Computed properties of ScRh4Al3 (Pmmm)

This crystal was derived from ScRh4Ga3 (Pmmm) by replacing Ga by Al.

Structure relaxed by r2SCAN in the program VASP. Relaxed separately: the machine-learned potential PET-OMat-S.

Computing times, on virtual CPUs of a shared Intel Xeon server
Method | k-points | One run
r2SCAN (VASP) | 12×9×5 | not given
r2SCAN (GPAW) | 12×9×5 | 3.3 min on 8 CPUs
MS-PBEl (VASP) | 12×9×5 | not given
SCAN (VASP) | 12×9×5 | not given
PET-OMat-S | n/a | under 1 s on 1 CPU
One run is the wall time to compute the 8-atom cell from scratch, at fixed geometry with those k-points, plus any analysis of its bands, orbitals and charges, which differs between methods.

The density of states is a broadened average over interpolated bands, and can be 20% or more from the value at the Fermi level itself.

{"space_group": "Pmmm (No. 47)", "abc_angstrom": [3.073, 4.273, 8.538], "angles": [90, 90, 90], "sites": [["Sc", "1a", 0, 0, 0], ["Al", "1c", 0, 0, 0.5], ["Al", "2r", 0, 0.5, 0.2541], ["Rh", "1f", 0.5, 0.5, 0], ["Rh", "1h", 0.5, 0.5, 0.5], ["Rh", "2s", 0.5, 0, 0.2609]]}

At 0 K, PET-OMat-S finds no imaginary vibration in a supercell of 64 atoms.

Formation energy (eV/atom): r2SCAN gives −1.143, PET-OMat-S gives −1.062
Volume per atom (Å³): r2SCAN gives 14.02, PET-OMat-S gives 14.29
Bulk modulus (GPa): PET-OMat-S gives 175
Density of states at E_F (states/eV per atom): r2SCAN gives 0.27

It has no band gap in r2SCAN, and the states at the Fermi level are mainly Rh d.